Relaxed structures: InGaSe2

Sheets with different numbers of (010) layers were taken from layered InGaSe2, stacked as in the bulk. Indices refer to the conventional cell of the ordered crystal (Pmn21). Each sheet stands free in vacuum, and its atoms and in-plane lattice relaxed.

InGaSe2 (Pmn21), relaxed in PBE+D3(BJ) (VASP):
{"group": "Pmn2_1", "cell": {"a": 3.885, "b": 16.292, "c": 6.763}, "sites": [["Ga", "2a", 0, 0.088, 0.9969], ["Ga", "2a", 0, 0.4123, 0.6642], ["In", "2a", 0, 0.5734, 0.6689], ["In", "2a", 0, 0.9269, 0.0013], ["Se", "2a", 0, 0.1575, 0.6741], ["Se", "2a", 0, 0.342, 0.3419], ["Se", "2a", 0, 0.6557, 0.3265], ["Se", "2a", 0, 0.844, 0.6594]]}

A sheet of InGaSe2 (Pmn21), 1 layer, relaxed in PBE+D3(BJ) (VASP):
8
Lattice="3.8798 0 0 0 6.7502 0 0 0 18.1334" pbc="T T F"
Se 1.94 1.077 6.517
Se 0 4.55 6.486
Ga 0 6.729 7.63
In 1.94 3.386 7.876
In 0 0.011 10.257
Ga 1.94 3.354 10.503
Se 1.94 1.174 11.647
Se 0 4.453 11.616

A sheet of InGaSe2 (Pmn21), 2 layers, relaxed in PBE+D3(BJ) (VASP):
16
Lattice="3.8827 0 0 0 6.7574 0 0 0 26.2872" pbc="T T F"
Se 1.941 1.079 6.512
Se 0 4.555 6.477
Ga 0 6.734 7.621
In 1.941 3.392 7.865
In 0 0.009 10.247
Ga 1.941 3.36 10.492
Se 1.941 1.177 11.625
Se 0 4.457 11.603
Se 1.941 5.686 14.644
Se 0 2.208 14.686
Ga 1.941 1.107 15.791
In 0 4.522 16.03
In 1.941 1.138 18.416
Ga 0 4.489 18.657
Se 0 2.308 19.799
Se 1.941 5.585 19.772
